Relaxed structures: MgZnSe2

Films of MgZnSe2 with (11-20) faces were cut to different thicknesses. Each has the bulk's composition, and bare surfaces. The in-plane lattice was held at the bulk's, and all atoms relaxed.

The (11-20) surface of MgZnSe2 (P3m1), 6.2 Å film, relaxed in PBE:
12
Lattice="6.7882 0 0 0 7.1808 0 0 0 17.1458" pbc="T T F"
Se 0.943 3.441 6.317
Se 4.18 6.097 6.414
Mg 6.64 5.65 6.804
Zn 3.181 3.978 6.967
Mg 0.166 2.425 8.573
Se 4.272 2.424 8.573
Se 0.964 7.134 8.573
Zn 3.527 7.131 8.573
Zn 3.181 3.978 10.179
Mg 6.64 5.65 10.342
Se 4.18 6.097 10.732
Se 0.943 3.441 10.829

The (11-20) surface of MgZnSe2 (P3m1), 8.3 Å film, relaxed in PBE:
16
Lattice="6.7882 0 0 0 7.1808 0 0 0 19.2187" pbc="T T F"
Se 0.935 3.486 6.247
Se 4.166 6.07 6.432
Mg 6.599 5.62 6.945
Zn 3.136 3.981 7.046
Mg 0.106 2.396 8.402
Zn 3.473 7.172 8.505
Se 4.25 2.418 8.594
Se 0.949 7.154 8.632
Se 0.949 3.564 10.587
Se 4.25 6.008 10.625
Zn 3.473 3.582 10.713
Mg 0.106 5.986 10.816
Zn 3.136 0.391 12.173
Mg 6.599 2.03 12.273
Se 4.166 2.479 12.787
Se 0.935 7.076 12.972
